Relaxed structures: CuInO2

Biaxial strain was applied to CuInO2 in the (10-10) plane. Positive strain is tensile. The atoms and the rest of the lattice relaxed, so that the only stress is the imposed one.

CuInO2 (R-3m), -1.6% biaxial strain in the (10-10) plane, relaxed in PBE (VASP):
{"group": "C2/m", "cell": {"a": 5.915, "b": 3.306, "c": 6.074, "beta": 108.89}, "sites": [["Cu", "2a", 0, 0, 0], ["In", "2d", 0, 0.5, 0.5], ["O", "4i", 0.1079, 0, 0.3188]]}

CuInO2 (R-3m), -0.8% biaxial strain in the (10-10) plane, relaxed in PBE (VASP):
{"group": "C2/m", "cell": {"a": 5.866, "b": 3.333, "c": 6.114, "beta": 108.63}, "sites": [["Cu", "2a", 0, 0, 0], ["In", "2d", 0, 0.5, 0.5], ["O", "4i", 0.1067, 0, 0.3179]]}

CuInO2 (R-3m), +0.8% biaxial strain in the (10-10) plane, relaxed in PBE (VASP):
{"group": "C2/m", "cell": {"a": 5.774, "b": 3.387, "c": 6.195, "beta": 108.13}, "sites": [["Cu", "2a", 0, 0, 0], ["In", "2d", 0, 0.5, 0.5], ["O", "4i", 0.1047, 0, 0.3163]]}

CuInO2 (R-3m), +1.6% biaxial strain in the (10-10) plane, relaxed in PBE (VASP):
{"group": "C2/m", "cell": {"a": 5.731, "b": 3.414, "c": 6.235, "beta": 107.9}, "sites": [["Cu", "2a", 0, 0, 0], ["In", "2d", 0, 0.5, 0.5], ["O", "4i", 0.1038, 0, 0.3156]]}

CuInO2 (R-3m), +1.6% biaxial strain in the (10-10) plane, other dimensions held, relaxed in PBE (VASP):
{"group": "C2/m", "cell": {"a": 5.82, "b": 3.414, "c": 6.243, "beta": 108.1}, "sites": [["Cu", "2a", 0, 0, 0], ["In", "2d", 0, 0.5, 0.5], ["O", "4i", 0.105, 0, 0.3164]]}
